Computed properties of PtMgSe2 (C2/m)

PtMgSe2 was modelled from PtZnSe2 (C2/m; itself made from AuSe by substitution) by replacing Zn by Mg.

Method
VASP relaxed the cell in PBE, with PBE PAW potentials (Mg, Se, Pt), a 450 eV cutoff, Gaussian smearing of 0.1 eV. A copy was also relaxed with the machine-learned potential PET-MAD-S 1.6.

Computing times, on virtual CPUs of a shared server
Method | k-points | One run
PBE (VASP) | 11×11×6 | 2.8 min on 1 CPU
PET-MAD-S 1.6 | n/a | under 1 s on 1 CPU
One run is the wall time to compute the 4-atom cell from scratch, at fixed geometry with those k-points, plus any analysis of its bands, orbitals and charges, which differs between methods.

The cell's proportions changed by 71% as it relaxed. The density of states is a broadened average over interpolated bands, and can be 20% or more from the value at the Fermi level itself. The orbitals' densities at the program's own Fermi level add up to more than the PBE density of states. Two such values in three are over 10% too low, and some by half.

Properties
Formation energy (eV/atom): PBE gives −0.664, PET-MAD-S 1.6 gives −0.805
Volume per atom (Å³): PBE gives 21.67, PET-MAD-S 1.6 gives 21.04
Bulk modulus (GPa): PET-MAD-S 1.6 gives 69
Density of states at E_F (states/eV per atom): PBE gives 0.05

It has no band gap in PBE, and the states at the Fermi level are mainly Pt d and Se p.

Stability
At 0 K, PET-MAD-S 1.6 finds no imaginary vibration in a supercell of 16 atoms.

Structure
The crystal is monoclinic (C2/m). Its primitive cell in fractional coordinates:
a, b, c = 4.6, 4.6, 8.459 Å; α, β, γ = 134.12°, 134.12°, 48.58°
Mg 0 0 0
Se 0.8815 0.8815 0.2349
Se 0.1185 0.1185 0.7651
Pt 0.5 0.5 0.5